Hexagonal Mg3GdP2As from first principles

The starting structure is that of PrZn3P3 (P63/mmc), with Pr replaced by Gd, the P on one of its sites replaced by As, and Zn replaced by Mg.

VASP relaxed the atoms and the lattice in PBE+U, with PBE PAW potentials (Mg, P, As, Gd), a 520 eV cutoff, Gaussian smearing of 0.1 eV, U = 6 eV on Gd f and 7×7×1 k-points along the computed cell's own vectors. The spins are collinear and spin–orbit coupling is left out, so no moment has an orbital part. An atom's moment is the part within a sphere round it, so the atoms' moments needn't add up to the cell's. In a test, a search of spin orders like the one below ended with antiparallel spins for three in four known antiferromagnets, and with parallel ones for seven in eight ferromagnets.

Computing times, on virtual CPUs of a shared server
Method | k-points | Work | Runs | Total CPU time
PBE+U (VASP) | 7×7×1 | 1 cell of 14 atoms, relaxed | 6 | 5.7 h
A total includes any relaxation, mostly from another method's geometry, and further runs for band edges, spin states, other properties or references, whose cells and meshes can differ.

The PBE+U formation energy is against the pure elements, each relaxed by the same method, and has no fitted corrections. In a test on known compounds, such values lay typically 0.05 eV per atom from measured enthalpies, and over 0.18 in one case of ten. It doesn't show whether the crystal is stable against other compounds.

The crystal is hexagonal, P63/mmc (No. 194), with a = 4.252 Å, c = 20.925 Å. These and the sites are of the conventional cell, and the computed one has 14 atoms.

Element | Site | Position | Spin moment in PBE+U (μB)
Mg | 2d | 2/3, 1/3, 1/4 | 0.00
Mg | 4f | 1/3, 2/3, 0.1267 | 0.00
P | 4f | 2/3, 1/3, 0.0776 | −0.03
As | 2c | 1/3, 2/3, 1/4 | 0.00
Gd | 2a | 0, 0, 0 | 6.88

Property | Method and value
Net spin moment of the 14-atom cell | PBE+U gives 14.00 μB
Formation energy | PBE+U gives −0.846 eV/atom
Volume | PBE+U gives 23.41 Å³ per atom

In PBE+U the state given has parallel spins, and a gap at the computed k-points. Its spins started with sizes of 7 μB on Gd. The crystal was first relaxed from a start with parallel spins, and two other patterns of signs were then tried at that geometry. The first state is the one given. The nearest other had antiparallel spins that cancel, and lay within 1 meV per atom of Gd of it, above or below. So small a difference leaves the true order open. The relaxation kept the symmetry of the atoms and their starting spins. Any distortions of under 0.02 Å were then averaged out.